Zr4SnSiGe2 (Cm)

This crystal was derived from ZrSi (Pnma) by making a 1 + 1 superlattice of Si and Ge (010) planes, then replacing 50% of the Si by Sn in an ordered pattern.

VASP relaxed the cell in r2SCAN, with PBE PAW potentials (Si, Ge_d, Zr_sv, Sn_d), a 500 eV cutoff, Gaussian smearing of 0.1 eV. A copy was also relaxed with PBEsol (GPAW) and the machine-learned potential PET-OMat-S.

Computing times, on virtual CPUs of a shared Intel Xeon server
Method | k-points | One run
r2SCAN (VASP) | 6×6×6 | not given
r2SCAN (GPAW) | 6×6×6 | 26 min on 8 CPUs
PBEsol (GPAW) | 6×6×6 | 9.4 min on 8 CPUs
MS0 (VASP) | 6×6×6 | not given
PET-OMat-S | n/a | under 1 s on 1 CPU
One run is the wall time to compute the 16-atom cell from scratch, at fixed geometry with those k-points, plus any analysis of its bands, orbitals and charges, which differs between methods.

The density of states is a broadened average over interpolated bands, and can be 20% or more from the value at the Fermi level itself.

The crystal is monoclinic (Cm). Its primitive cell in POSCAR format:
Zr4SnSiGe2
1.0
5.4765 -0.0026 -3.9948
-5.4765 0.0026 -3.9948
-0.0033 7.1481 3.9948
Ge Sn Si Zr
4 2 2 8
Direct
0.5218 0.1741 0.9513
0.0272 0.6796 0.9513
0.1697 0.0158 0.4515
0.6857 0.5319 0.4515
0.9826 0.3292 0.0618
0.314 0.4733 0.5373
0.466 0.8187 0.0347
0.83 0.9752 0.5552
0.724 0.8518 0.8242
0.2224 0.3502 0.8242
0.7685 0.6552 0.1737
0.2915 0.137 0.1785
0.1441 0.7892 0.6833
0.6499 0.2729 0.6728
0.3764 0.7481 0.3243
0.8262 0.1979 0.3243

Property | r2SCAN | PBEsol | PET-OMat-S
Formation energy (eV/atom) | −0.777 | −0.818 | −0.715
Volume per atom (Å³) | 19.55 | 19.02 | 19.75
Bulk modulus (GPa) | n/a | n/a | 116
Density of states within 0.4 eV of E_F (states/eV per atom) | 0.32 | 0.34 | n/a

It has no band gap in r2SCAN, and the states at the Fermi level are mainly Zr d.

At 0 K, PET-OMat-S finds no imaginary vibration in a supercell of 64 atoms. Its r2SCAN energy of mixing from Zr2SiGe and Zr2SnGe in the Pmc21 structure is +10 meV/atom.